Crystal record: HfPF (P-6m2)

HfPF was built from HfPCl (P3m1; itself made from HfSe2 by substitution) by replacing Cl by F.

How was it computed?
Structure relaxed by PBE+D3(BJ) in the program VASP. Relaxed separately: the machine-learned potential PET-MAD-S 1.6+D3(BJ).

Computing times, on virtual CPUs of a shared server
Method | k-points | One run
PBE+D3(BJ) (VASP) | 9×9×5 | not given
r2SCAN (Quantum ESPRESSO) | 9×9×5 | 4.3 min on 1 CPU
PET-MAD-S 1.6+D3(BJ) | n/a | under 1 s on 1 CPU
One run is the wall time to compute the 3-atom cell from scratch, at fixed geometry with those k-points, plus any analysis of its bands, orbitals and charges, which differs between methods.

The cell's proportions changed by 77% as it relaxed. The formation energy's elemental references include orthorhombic P.

Where are the atoms?
data_HfPF
_symmetry_space_group_name_H-M 'P-6m2'
_symmetry_Int_Tables_number 187
_cell_length_a 3.775
_cell_length_b 3.775
_cell_length_c 3.464
_cell_angle_alpha 90
_cell_angle_beta 90
_cell_angle_gamma 120
loop_
_atom_site_label
_atom_site_fract_x
_atom_site_fract_y
_atom_site_fract_z
P1 0.6667 0.3333 0
F1 0 0 0.5
Hf1 0.3333 0.6667 0.5

What is known of its stability?
At 0 K, PBE+D3(BJ) finds no imaginary vibration at the zone centre.

What does the calculation predict?
Property | PBE+D3(BJ) | PET-MAD-S 1.6+D3(BJ)
Formation energy (eV/atom) | −1.966 | −2.120
Volume per atom (Å³) | 14.25 | 14.36
Bulk modulus (GPa) | 159 | 164
Highest TO phonon at Γ (cm⁻¹) | 441 | 428

It has no band gap in PBE+D3(BJ). Local-orbital optB88-vdW in the program CP2K has no result, as it failed a test of convergence.